Relaxed structures: Ba2PdGa2

The outermost plane of Ga on both faces of a (001) film of Ba2PdGa2 was replaced by Al, Cd or In. The film has 10 atoms in its cell. They relaxed, at the in-plane lattice that an earlier step gave it.

A (001) film of Ba2PdGa2, about 11 Å thick (on the ordered crystal's own axes), relaxed in PBEsol (Quantum ESPRESSO):
10
Lattice="4.3469 0 0 -2.1734 6.1699 0 0 0 21.1308" pbc="T T F"
Ba 0 0.801 6.409
Ga 2.173 3.329 6.789
Pd 2.173 1.804 8.789
Ba 0 4.563 8.934
Ga 0 1.238 9.991
Ga 2.173 2.914 11.14
Ba 0 5.759 12.197
Pd 0 2.348 12.342
Ga 0 0.823 14.342
Ba 2.173 3.351 14.722

A (001) film of Ba2PdGa2, about 11 Å thick (on the ordered crystal's own axes), relaxed in r2SCAN (VASP):
10
Lattice="4.3469 0 0 -2.1734 6.1699 0 0 0 21.1308" pbc="T T F"
Ba 0 0.789 6.235
Ga 2.173 3.311 6.712
Pd 2.173 1.831 8.748
Ba 0 4.607 8.897
Ga 0 1.273 9.979
Ga 2.173 2.878 11.152
Ba 0 5.715 12.234
Pd 0 2.321 12.383
Ga 0 0.841 14.419
Ba 2.173 3.362 14.896

A (001) film of Ba2PdGa2, about 11 Å thick (on the ordered crystal's own axes), with Al for the outermost Ga, relaxed in PBEsol (Quantum ESPRESSO):
10
Lattice="4.3469 0 0 -2.1734 6.1699 0 0 0 21.3565" pbc="T T F"
Ba 0 0.702 6.489
Al 2.173 3.252 6.877
Pd 2.173 1.803 8.887
Ba 0 4.566 9.067
Ga 0 1.241 10.1
Ga 2.173 2.911 11.257
Ba 0 5.755 12.29
Pd 0 2.349 12.469
Al 0 0.899 14.48
Ba 2.173 3.449 14.868

A (001) film of Ba2PdGa2, about 11 Å thick (on the ordered crystal's own axes), with Al for the outermost Ga, relaxed in r2SCAN (VASP):
10
Lattice="4.3469 0 0 -2.1734 6.1699 0 0 0 21.3565" pbc="T T F"
Ba 0 0.664 6.288
Al 2.173 3.208 6.801
Pd 2.173 1.816 8.848
Ba 0 4.607 9.031
Ga 0 1.271 10.087
Ga 2.173 2.881 11.27
Ba 0 5.715 12.326
Pd 0 2.336 12.508
Al 0 0.944 14.555
Ba 2.173 3.487 15.068

A (001) film of Ba2PdGa2, about 11 Å thick (on the ordered crystal's own axes), with Cd for the outermost Ga, relaxed in PBEsol (Quantum ESPRESSO):
10
Lattice="4.3469 0 0 -2.1734 6.1699 0 0 0 21.3565" pbc="T T F"
Ba 0 0.964 6.605
Cd 2.173 3.606 6.608
Pd 2.173 1.824 8.932
Ba 0 4.486 9.052
Ga 0 1.164 10.072
Ga 2.173 2.988 11.284
Ba 0 5.835 12.305
Pd 0 2.328 12.425
Cd 0 0.546 14.749
Ba 2.173 3.188 14.751

A (001) film of Ba2PdGa2, about 11 Å thick (on the ordered crystal's own axes), with Cd for the outermost Ga, relaxed in r2SCAN (VASP):
10
Lattice="4.3469 0 0 -2.1734 6.1699 0 0 0 21.3565" pbc="T T F"
Ba 0 1.015 6.459
Cd 2.173 3.663 6.501
Pd 2.173 1.861 8.894
Ba 0 4.538 9.014
Ga 0 1.205 10.054
Ga 2.173 2.947 11.302
Ba 0 5.784 12.343
Pd 0 2.291 12.463
Cd 0 0.489 14.856
Ba 2.173 3.137 14.898

A (001) film of Ba2PdGa2, about 11 Å thick (on the ordered crystal's own axes), with In for the outermost Ga, relaxed in PBEsol (Quantum ESPRESSO):
10
Lattice="4.3469 0 0 -2.1734 6.1699 0 0 0 21.3565" pbc="T T F"
Ba 0 0.794 6.464
In 2.173 3.402 6.637
Pd 2.173 1.803 8.917
Ba 0 4.541 9.057
Ga 0 1.22 10.077
Ga 2.173 2.932 11.279
Ba 0 5.781 12.299
Pd 0 2.349 12.439
In 0 0.75 14.72
Ba 2.173 3.358 14.892

A (001) film of Ba2PdGa2, about 11 Å thick (on the ordered crystal's own axes), with In for the outermost Ga, relaxed in r2SCAN (VASP):
10
Lattice="4.3469 0 0 -2.1734 6.1699 0 0 0 21.3565" pbc="T T F"
Ba 0 0.727 6.213
In 2.173 3.33 6.563
Pd 2.173 1.795 8.891
Ba 0 4.581 9.015
Ga 0 1.243 10.068
Ga 2.173 2.909 11.289
Ba 0 5.74 12.341
Pd 0 2.356 12.465
In 0 0.822 14.794
Ba 2.173 3.425 15.143
